Relaxed structures: Hg2Zn2SeTe3

One point defect at a time was put into Hg2Zn2SeTe3: Zn vacancy (site 2 of 2); Hg vacancy (next to 1 Se and 3 Te). The perfect cell has 32 atoms. Its lattice was held, and the atoms relaxed.

A neutral Zn vacancy (site 2 of 2) in Hg2Zn2SeTe3 (P3m1), 32-atom cell, relaxed in r2SCAN:
{"group": "P3m1", "cell": {"a": 8.805, "c": 14.55}, "sites": [["Hg", "1a", 0, 0, 0.2627], ["Hg", "1b", "1/3", "2/3", 0.5043], ["Hg", "3d", 0.3376, 0.1688, 0.5092], ["Hg", "3d", 0.5002, 0.0004, 0.2571], ["Se", "1a", 0, 0, 0.4411], ["Se", "3d", 0.5002, 0.0004, 0.4375], ["Te", "1a", 0, 0, 0.9262], ["Te", "1b", "1/3", "2/3", 0.1738], ["Te", "1b", "1/3", "2/3", 0.6973], ["Te", "3d", 0.3214, 0.1607, 0.6986], ["Te", "3d", 0.3308, 0.1654, 0.1754], ["Te", "3d", 0.501, 0.002, 0.9345], ["Zn", "1b", "1/3", "2/3", 0.9884], ["Zn", "3d", 0.323, 0.1615, 0.9907], ["Zn", "3d", 0.5056, 0.0113, 0.748]]}

A neutral Zn vacancy (site 2 of 2) in Hg2Zn2SeTe3 (P3m1), 32-atom cell, relaxed in PBEsol:
{"group": "P3m1", "cell": {"a": 8.734, "c": 14.416}, "sites": [["Hg", "1a", 0, 0, 0.2625], ["Hg", "1b", "1/3", "2/3", 0.5041], ["Hg", "3d", 0.337, 0.1685, 0.5096], ["Hg", "3d", 0.5004, 0.0008, 0.2571], ["Se", "1a", 0, 0, 0.4417], ["Se", "3d", 0.5005, 0.001, 0.4383], ["Te", "1a", 0, 0, 0.9223], ["Te", "1b", "1/3", "2/3", 0.1742], ["Te", "1b", "1/3", "2/3", 0.6977], ["Te", "3d", 0.3164, 0.1582, 0.7001], ["Te", "3d", 0.3305, 0.1652, 0.1752], ["Te", "3d", 0.5011, 0.0021, 0.9343], ["Zn", "1b", "1/3", "2/3", 0.9886], ["Zn", "3d", 0.3222, 0.1611, 0.9902], ["Zn", "3d", 0.5062, 0.0125, 0.7472]]}

A neutral Hg vacancy (next to 1 Se and 3 Te) in Hg2Zn2SeTe3 (P3m1), 32-atom cell, relaxed in r2SCAN:
{"group": "P3m1", "cell": {"a": 8.805, "c": 14.55}, "sites": [["Hg", "1b", "1/3", "2/3", 0.4869], ["Hg", "3d", 0.3107, 0.1553, 0.4987], ["Hg", "3d", 0.5098, 0.0196, 0.2513], ["Se", "1a", 0, 0, 0.4196], ["Se", "3d", 0.5031, 0.0063, 0.4362], ["Te", "1a", 0, 0, 0.9367], ["Te", "1b", "1/3", "2/3", 0.1807], ["Te", "1b", "1/3", "2/3", 0.6905], ["Te", "3d", 0.2955, 0.1477, 0.1833], ["Te", "3d", 0.3336, 0.1668, 0.6949], ["Te", "3d", 0.5005, 0.001, 0.939], ["Zn", "1a", 0, 0, 0.7535], ["Zn", "1b", "1/3", "2/3", 0.9982], ["Zn", "3d", 0.0031, 0.5016, 0.7537], ["Zn", "3d", 0.3326, 0.1663, 0.0022]]}

A neutral Hg vacancy (next to 1 Se and 3 Te) in Hg2Zn2SeTe3 (P3m1), 32-atom cell, relaxed in PBEsol:
{"group": "P3m1", "cell": {"a": 8.734, "c": 14.416}, "sites": [["Hg", "1b", "1/3", "2/3", 0.4885], ["Hg", "3d", 0.3117, 0.1559, 0.4975], ["Hg", "3d", 0.5097, 0.0194, 0.2503], ["Se", "1a", 0, 0, 0.4177], ["Se", "3d", 0.5029, 0.0059, 0.4359], ["Te", "1a", 0, 0, 0.9365], ["Te", "1b", "1/3", "2/3", 0.1805], ["Te", "1b", "1/3", "2/3", 0.6908], ["Te", "3d", 0.2897, 0.1449, 0.185], ["Te", "3d", 0.3336, 0.1668, 0.6941], ["Te", "3d", 0.5009, 0.0018, 0.9396], ["Zn", "1a", 0, 0, 0.7529], ["Zn", "1b", "1/3", "2/3", 0.9977], ["Zn", "3d", 0.0023, 0.5011, 0.754], ["Zn", "3d", 0.3315, 0.1657, 0.0034]]}
